Crystal record: Zn2Hg4SSe5 (P3m1)

Zn2Hg4SSe5 was modelled from Pb2Cd4SSe5 (P3m1; itself made from CdSe by substitution) by replacing Cd by Hg, then replacing Pb by Zn.

Structure relaxed by r2SCAN in the program VASP. Also run on that structure: the hybrid HSE06 (VASP). Relaxed separately: PBEsol (VASP).

Computing times, on virtual CPUs of a shared Intel Xeon server
Method | k-points | One run
r2SCAN (VASP) | 6×6×1 | 5.9 min on 2 CPUs
PBEsol (VASP) | 6×6×1 | 1.9 min on 1 CPU
MVS (VASP) | 6×6×1 | 15 min on 1 CPU
TPSSh (VASP) | 4×4×1 | 5.1 min on 16 CPUs
HSE06 (VASP) | 4×4×1 | 2.9 min on 16 CPUs
One run is the wall time to compute the 12-atom cell from scratch, at fixed geometry with those k-points, plus any analysis of its bands, orbitals and charges, which differs between methods.

An atom moved by 0.9 Å as the cell relaxed, so its bonds may not be those that it was built with. Spin-orbit coupling is left out of the properties listed below, though the crystal holds Hg. The formation energy's elemental references include the S8 molecule. Optical values are for the mean permittivity over polarisations, from direct transitions, broadened by 0.1 eV or more, and lack excitons, local fields and phonons. They have a k-mesh of their own (8×8×2), which can leave them a few per cent off. In tests on transparent crystals, the index at 589 nm was typically 11% too high in PBEsol and 6% too high in r2SCAN.

Property | Method and value
Band gap (eV) | r2SCAN gives 0.00, HSE06 gives 0.28, PBEsol gives 0.00
Formation energy (eV/atom) | r2SCAN gives −0.409, PBEsol gives −0.326
Volume per atom (Å³) | r2SCAN gives 26.72, PBEsol gives 26.18
Reflectance at 589 nm (%) | r2SCAN gives 25.7, PBEsol gives 29.5

It has no band gap in r2SCAN. MVS in the program VASP disagrees on the band gap, giving 0.81 eV.

At 0 K, the machine-learned potential PET-MAD-S 1.6+D3(BJ) finds no imaginary vibration in a supercell of 48 atoms.

The crystal is trigonal, P3m1 (No. 156), with a = 4.202 Å, c = 20.966 Å. Its sites are S 1b (1/3, 2/3, 0.4418); Se 1c (2/3, 1/3, 0.2952), 1b (1/3, 2/3, 0.1430), 1c (2/3, 1/3, 0.6105), 1c (2/3, 1/3, 0.9648), 1b (1/3, 2/3, 0.7876); Hg 1c (2/3, 1/3, 0.4835), 1b (1/3, 2/3, 0.6614), 1c (2/3, 1/3, 0.8388), 1b (1/3, 2/3, 0.0164); Zn 1c (2/3, 1/3, 0.1779), 1b (1/3, 2/3, 0.3307).